Crystal record: Ag5Au3Sn (Imm2)

Ag5Au3Sn was modelled from Ag8Sn (I4/mmm) by replacing 37.5% of the Ag by Au in an ordered pattern.

The geometry is from r2SCAN (500 eV cutoff) under symmetry constraints. Values from PBEsol and the machine-learned potential PET-OMAD-S follow a separate relaxation.

Computing times, on virtual CPUs of a shared AMD EPYC server
Method | k-points | One run
r2SCAN | 8×8×8 | 3.2 min on 1 CPU
PBEsol | 8×8×8 | 2.3 min on 1 CPU
HSE06 | 8×8×8 | 90 s on 16 CPUs
PET-OMAD-S | n/a | under 1 s on 1 CPU
One run is the wall time to compute the 9-atom cell from scratch, at fixed geometry with those k-points, plus any analysis of its bands, orbitals and charges, which differs between methods.

The density of states is a broadened average over interpolated bands, and can be 20% or more from the value at the Fermi level itself.

The crystal is orthorhombic (Imm2). Its primitive cell in extended XYZ format, in Å:
9
Lattice="-4.4647 4.4405 2.0429 4.4647 -4.4405 2.0429 4.4647 4.4405 -2.0429" pbc="T T T"
Ag 2.931 2.917 0
Ag 1.533 -1.524 2.043
Ag -1.455 4.435 2.043
Ag 1.455 4.435 2.043
Ag 0 3.023 0
Au 1.505 1.475 2.043
Au 2.959 5.916 0
Au 0 5.933 0
Sn 0 0.031 0

At 0 K, PET-OMAD-S finds no imaginary vibration in a supercell of 72 atoms. Its r2SCAN energy of mixing from Ag8Sn and Au8Sn in the I4/mmm structure is −57 meV/atom.

Formation energy (eV/atom): r2SCAN gives −0.044, PBEsol gives −0.064, PET-OMAD-S gives −0.050
Volume per atom (Å³): r2SCAN gives 18.00, PBEsol gives 17.38, PET-OMAD-S gives 17.36
Bulk modulus (GPa): PET-OMAD-S gives 118
Density of states within 0.4 eV of E_F (states/eV per atom): r2SCAN gives 0.26, PBEsol gives 0.28

It has no band gap in r2SCAN. It has none in HSE06 either.